Relaxed structures: Mo3Cr3Si2

A uniaxial stress strained Mo3Cr3Si2 along [0001]. Positive strain is tensile. Indices refer to the conventional cell of the ordered crystal (R32). On the cubic axes of the simpler crystal in which Cr and Mo aren't told apart, [0001] is of the type <111>. The atoms and the rest of the lattice relaxed, so that the only stress is the imposed one.

Mo3Cr3Si2 (R32), relaxed in PBEsol (GPAW):
{"group": "R32", "cell": {"a": 6.627, "c": 8.106}, "sites": [["Cr", "9d", 0, 0.749, 0], ["Mo", "9e", 0, 0.2497, 0.5], ["Si", "6c", 0, 0, 0.2416]]}

Mo3Cr3Si2 (R32), relaxed in r2SCAN (VASP):
{"group": "R32", "cell": {"a": 6.651, "c": 8.141}, "sites": [["Cr", "9d", 0, 0.7489, 0], ["Mo", "9e", 0, 0.2496, 0.5], ["Si", "6c", 0, 0, 0.2412]]}

Mo3Cr3Si2 (R32), -3% uniaxial strain along [0001], relaxed in PBEsol (GPAW):
{"group": "R32", "cell": {"a": 6.686, "c": 7.863}, "sites": [["Cr", "9d", 0, 0.7485, 0], ["Mo", "9e", 0, 0.2491, 0.5], ["Si", "6c", 0, 0, 0.24]]}

Mo3Cr3Si2 (R32), -3% uniaxial strain along [0001], relaxed in PBE (Quantum ESPRESSO):
{"group": "R32", "cell": {"a": 6.745, "c": 7.932}, "sites": [["Cr", "9d", 0, 0.7487, 0], ["Mo", "9e", 0, 0.249, 0.5], ["Si", "6c", 0, 0, 0.2401]]}

Mo3Cr3Si2 (R32), -3% uniaxial strain along [0001], relaxed in r2SCAN (VASP):
{"group": "R32", "cell": {"a": 6.71, "c": 7.897}, "sites": [["Cr", "9d", 0, 0.7485, 0], ["Mo", "9e", 0, 0.2489, 0.5], ["Si", "6c", 0, 0, 0.2396]]}

Mo3Cr3Si2 (R32), -1.5% uniaxial strain along [0001], relaxed in PBEsol (GPAW):
{"group": "R32", "cell": {"a": 6.656, "c": 7.984}, "sites": [["Cr", "9d", 0, 0.7488, 0], ["Mo", "9e", 0, 0.2494, 0.5], ["Si", "6c", 0, 0, 0.2408]]}

Mo3Cr3Si2 (R32), -1.5% uniaxial strain along [0001], relaxed in PBE (Quantum ESPRESSO):
{"group": "R32", "cell": {"a": 6.714, "c": 8.055}, "sites": [["Cr", "9d", 0, 0.7489, 0], ["Mo", "9e", 0, 0.2494, 0.5], ["Si", "6c", 0, 0, 0.2409]]}

Mo3Cr3Si2 (R32), -1.5% uniaxial strain along [0001], relaxed in r2SCAN (VASP):
{"group": "R32", "cell": {"a": 6.68, "c": 8.019}, "sites": [["Cr", "9d", 0, 0.7487, 0], ["Mo", "9e", 0, 0.2493, 0.5], ["Si", "6c", 0, 0, 0.2404]]}

Mo3Cr3Si2 (R32), +1.5% uniaxial strain along [0001], relaxed in PBEsol (GPAW):
{"group": "R32", "cell": {"a": 6.6, "c": 8.228}, "sites": [["Cr", "9d", 0, 0.7492, 0], ["Mo", "9e", 0, 0.2499, 0.5], ["Si", "6c", 0, 0, 0.2425]]}

Mo3Cr3Si2 (R32), +1.5% uniaxial strain along [0001], relaxed in PBE (Quantum ESPRESSO):
{"group": "R32", "cell": {"a": 6.657, "c": 8.3}, "sites": [["Cr", "9d", 0, 0.7492, 0], ["Mo", "9e", 0, 0.25, 0.5], ["Si", "6c", 0, 0, 0.2426]]}

Mo3Cr3Si2 (R32), +1.5% uniaxial strain along [0001], relaxed in r2SCAN (VASP):
{"group": "R32", "cell": {"a": 6.624, "c": 8.263}, "sites": [["Cr", "9d", 0, 0.749, 0], ["Mo", "9e", 0, 0.2499, 0.5], ["Si", "6c", 0, 0, 0.2421]]}

Mo3Cr3Si2 (R32), +3% uniaxial strain along [0001], relaxed in PBEsol (GPAW):
{"group": "R32", "cell": {"a": 6.573, "c": 8.349}, "sites": [["Cr", "9d", 0, 0.7494, 0], ["Mo", "9e", 0, 0.2502, 0.5], ["Si", "6c", 0, 0, 0.2434]]}

Mo3Cr3Si2 (R32), +3% uniaxial strain along [0001], relaxed in PBE (Quantum ESPRESSO):
{"group": "R32", "cell": {"a": 6.631, "c": 8.423}, "sites": [["Cr", "9d", 0, 0.7494, 0], ["Mo", "9e", 0, 0.2503, 0.5], ["Si", "6c", 0, 0, 0.2435]]}

Mo3Cr3Si2 (R32), +3% uniaxial strain along [0001], relaxed in r2SCAN (VASP):
{"group": "R32", "cell": {"a": 6.597, "c": 8.385}, "sites": [["Cr", "9d", 0, 0.7492, 0], ["Mo", "9e", 0, 0.2502, 0.5], ["Si", "6c", 0, 0, 0.2429]]}

Mo3Cr3Si2 (R32), +3% uniaxial strain along [0001], other dimensions held, relaxed in PBEsol (GPAW):
{"group": "R32", "cell": {"a": 6.627, "c": 8.349}, "sites": [["Cr", "9d", 0, 0.7492, 0], ["Mo", "9e", 0, 0.25, 0.5], ["Si", "6c", 0, 0, 0.2431]]}

Mo3Cr3Si2 (R32), +3% uniaxial strain along [0001], other dimensions held, relaxed in PBE (Quantum ESPRESSO):
{"group": "R32", "cell": {"a": 6.685, "c": 8.423}, "sites": [["Cr", "9d", 0, 0.7492, 0], ["Mo", "9e", 0, 0.2501, 0.5], ["Si", "6c", 0, 0, 0.2432]]}

Mo3Cr3Si2 (R32), +3% uniaxial strain along [0001], other dimensions held, relaxed in r2SCAN (VASP):
{"group": "R32", "cell": {"a": 6.651, "c": 8.385}, "sites": [["Cr", "9d", 0, 0.749, 0], ["Mo", "9e", 0, 0.25, 0.5], ["Si", "6c", 0, 0, 0.2426]]}
